Computed properties of SrCu2GeSb2 (P-3m1)

SrCu2GeSb2 was built from SrCu2SnSb2 (P-3m1) by replacing Sn by Ge.

Method
Our DFT code relaxed the cell in r2SCAN, with our DFT code's soft PAW datasets, plane waves to 500 eV, Gaussian smearing of 0.1 eV. A copy was also relaxed with PBEsol (our DFT code), the machine-learned potential PET-MAD-S 1.6 and the hybrid HSE06 (our DFT code).

Computing times, on virtual CPUs of a shared AMD EPYC server
Method | k-points | One run
r2SCAN (our DFT code) | 11×11×5 | 60 s on 1 CPU
PBEsol (our DFT code) | 11×11×5 | 58 s on 1 CPU
r2SCAN+SOC (our DFT code) | 11×11×5 | 1.9 min on 2 CPUs
MS-PBEl (VASP) | 11×11×5 | not given
HSE06 (our DFT code) | 9×9×4 | 2.1 min on 6 CPUs
PET-MAD-S 1.6 | n/a | under 1 s on 1 CPU
One run is the wall time to compute the 6-atom cell from scratch, at fixed geometry with those k-points, plus any analysis of its bands, orbitals and charges, which differs between methods.

HSE06 tends to make a metal's bands too wide and its moments too large, so a GGA is often nearer to measurement. The density of states is a broadened average over interpolated bands, and can be 20% or more from the value at the Fermi level itself.

Structure
Trigonal, P-3m1 (No. 164), with a = 4.526 Å, c = 7.675 Å
Cu 2d (1/3, 2/3, 0.349)
Sr 1a (0, 0, 0)
Ge 1b (0, 0, 1/2)
Sb 2d (2/3, 1/3, 0.271)

Properties
Property | Method and value
Formation energy (eV/atom) | r2SCAN gives −0.232, PBEsol gives −0.243, PET-MAD-S 1.6 gives −0.210, HSE06 gives −0.293
Volume per atom (Å³) | r2SCAN gives 22.69, PBEsol gives 21.83, PET-MAD-S 1.6 gives 22.51, HSE06 gives 22.95
Bulk modulus (GPa) | r2SCAN gives 58, PBEsol gives 59, PET-MAD-S 1.6 gives 50, HSE06 gives 55
Density of states at E_F (states/eV per atom) | r2SCAN gives 0.10, PBEsol gives 0.14
Shear modulus (GPa) | r2SCAN gives 16, PBEsol gives 20, PET-MAD-S 1.6 gives 13, HSE06 gives 25
Debye temperature from elasticity (K) | r2SCAN gives 187, PBEsol gives 205, PET-MAD-S 1.6 gives 165, HSE06 gives 232
Highest phonon at Γ (cm⁻¹) | PBEsol gives 152, PET-MAD-S 1.6 gives 154

It has no band gap in r2SCAN, and the states at the Fermi level are mainly Sb p and Ge p.

Stability
At 0 K, PBEsol finds no imaginary vibration at the zone centre, though PET-MAD-S 1.6 finds it unstable, with imaginary vibration at the zone centre (down to 37i cm⁻¹).